Relaxed structures: Al5P3N2

Films of Al5P3N2 with (11-20) faces were cut to different thicknesses. Each has the bulk's composition, and bare surfaces. Indices refer to the conventional cell of the ordered crystal (R3m). The in-plane lattice was held at the bulk's, and all atoms relaxed.

The (11-20) surface of Al5P3N2 (R3m), 3.6 Å film, relaxed in PBE:
20
Lattice="14.9836 -0.0003 0 -0.8546 6.1393 0 0 0 14.7893" pbc="T T F"
P 7.919 2.05 6.006
P 4.272 5.395 6.164
P 10.261 5.561 6.226
Al 5.949 1.262 7
Al 2.178 5.078 7.164
Al 0.123 0.062 7.372
N 1.912 0.344 7.399
Al 9.215 0.638 7.355
Al 12.18 1.168 7.356
N 13.959 1.465 7.379
Al -0.304 3.132 7.417
N 1.484 3.413 7.391
Al 8.787 3.707 7.434
Al 11.752 4.237 7.433
N 13.532 4.534 7.41
Al 2.605 2.008 7.626
Al 5.522 4.332 7.789
P 4.7 2.325 8.625
P 10.688 2.491 8.564
P 7.492 5.119 8.783

The (11-20) surface of Al5P3N2 (R3m), 5.4 Å film, relaxed in PBE:
30
Lattice="14.9836 -0.0003 0 -0.8546 6.1393 0 0 0 16.5786" pbc="T T F"
P 7.985 2.063 6.067
P 10.984 4.659 6.101
P 4.111 5.643 6.114
Al 5.75 1.625 6.611
Al 8.73 4.188 6.628
Al 12.456 0.656 6.719
N 14.197 1.181 6.835
N 1.411 3.462 6.836
Al 1.936 5.23 6.936
Al -0.34 2.974 6.962
Al 0 0.137 8.289
N 1.943 0.277 8.289
Al 8.714 1.441 8.289
P 11.084 1.756 8.289
Al 2.177 2.41 8.289
P 4.543 2.721 8.289
Al 11.833 3.994 8.289
N 13.746 4.166 8.289
Al 4.997 5.016 8.289
P 7.434 5.269 8.289
Al -0.34 2.974 9.616
Al 1.936 5.23 9.643
N 14.197 1.181 9.744
N 1.411 3.462 9.742
Al 12.456 0.656 9.86
Al 5.75 1.625 9.968
Al 8.73 4.188 9.951
P 7.985 2.063 10.512
P 10.984 4.659 10.478
P 4.111 5.643 10.465

The (11-20) surface of Al5P3N2 (R3m), 7.2 Å film, relaxed in PBE:
40
Lattice="14.9836 -0.0003 0 -0.8546 6.1393 0 0 0 18.3678" pbc="T T F"
P 7.973 2.083 5.942
P 11.022 4.718 5.98
P 4.05 5.609 6.001
Al 5.778 1.532 6.623
Al 8.804 4.162 6.601
Al 12.452 0.66 6.804
N 14.175 1.208 7.038
N 1.436 3.438 7.082
Al 2.008 5.19 7.129
Al -0.318 2.98 7.206
Al 5.108 4.881 7.995
Al 8.766 1.397 8.075
Al 11.844 4.006 8.123
P 7.465 5.244 8.193
Al 0.021 0.057 8.262
N 1.946 0.239 8.314
P 11.106 1.792 8.3
Al 2.238 2.29 8.31
P 4.607 2.622 8.316
N 13.745 4.212 8.304
N 14.172 1.143 10.063
Al -0.406 3.127 10.106
N 1.519 3.309 10.054
P 10.679 4.862 10.068
Al 1.811 5.359 10.058
P 4.18 5.692 10.052
Al 12.272 0.936 10.245
P 7.892 2.174 10.174
Al 8.339 4.466 10.293
Al 5.535 1.811 10.373
Al 2.436 2.121 11.239
Al -0.745 6.05 11.162
N 1.863 0.368 11.286
N 13.748 4.277 11.33
Al 12.025 3.73 11.564
Al 5.35 4.601 11.745
Al 9.231 1.093 11.767
P 11.449 1.649 12.388
P 4.477 2.54 12.367
P 7.546 5.153 12.426
